Hf3ZrC (Pm-3m)

This crystal was modelled from Hf3ZrN (Pm-3m) by replacing N by C.

How was it computed?
We optimised the atoms and lattice with plane-wave r2SCAN in our DFT code, keeping the symmetry. For comparison we relaxed it with the hybrid HSE06 (our DFT code).

Computing times, on virtual CPUs of a shared AMD EPYC server
Method | k-points | One run
r2SCAN (our DFT code) | 9×9×9 | 34 s on 1 CPU
SCAN (GPAW) | 9×9×9 | not given
HSE06 (our DFT code) | 7×7×7 | 44 s on 4 CPUs
One run is the wall time to compute the 5-atom cell from scratch, at fixed geometry with those k-points, plus any analysis of its bands, orbitals and charges, which differs between methods.

The formation energy's elemental references include diamond-cubic C. The plasma energy is the unscreened one, from the bands' slopes on the Fermi surface, which was sampled on a fine grid of its own, and not on the k-mesh. It is not the plasmon's energy, which is shifted by transitions between bands. Among metals that have been measured, Drude fits to optical data mostly come within 10% of such values for simple and noble metals. They are up to about 40% lower for transition metals and their compounds, and lower still for strongly correlated ones. Spin-orbit coupling can matter with Hf: in tests on metals with 5d elements, it lowered the plasma energy by 5% typically and 17% at most. The product ρλ of resistivity and mean free path follows from the Fermi surface alone, which was sampled on a fine grid of its own, and not on the k-mesh. It assumes one mean free path λ for all electrons, and gives neither ρ nor λ by itself. The smaller it is, the less resistivity a thin film's or wire's surfaces add. As a guide to real films it is rough: among metals that have been measured, fits to resistivity against thickness match it for some, and are larger for most, at times tenfold. Spin-orbit coupling can matter with Hf: in tests on W and Pt, it raised ρλ by 10 to 25%. HSE06 tends to make a metal's bands too wide and its moments too large, so a GGA is often nearer to measurement.

Where are the atoms?
The crystal is cubic (Pm-3m). Its primitive cell in extended XYZ format, in Å:
5
Lattice="4.5667 0 0 0 4.5667 0 0 0 4.5667" pbc="T T T"
C 2.283 2.283 2.283
Zr 0 0 0
Hf 0 2.283 2.283
Hf 2.283 0 2.283
Hf 2.283 2.283 0

What does the calculation predict?
Property | Method and value
Formation energy (eV/atom) | r2SCAN gives −0.311, HSE06 gives −0.252
Volume per atom (Å³) | r2SCAN gives 19.05, HSE06 gives 19.18
Drude plasma energy (mean over directions), in eV | r2SCAN gives 3.89
Resistivity times mean free path, ρλ (mean over directions), in 10⁻¹⁶ Ω m² | r2SCAN gives 10.4

It has no band gap in r2SCAN, and the states at the Fermi level are mainly Hf d and Zr d. It has none in HSE06 either.

What is known of its stability?
At 0 K, r2SCAN finds no imaginary vibration at the zone centre, though PBEsol in our DFT code finds an imaginary vibration in a supercell of 1080 atoms, which may only come from too few k-points.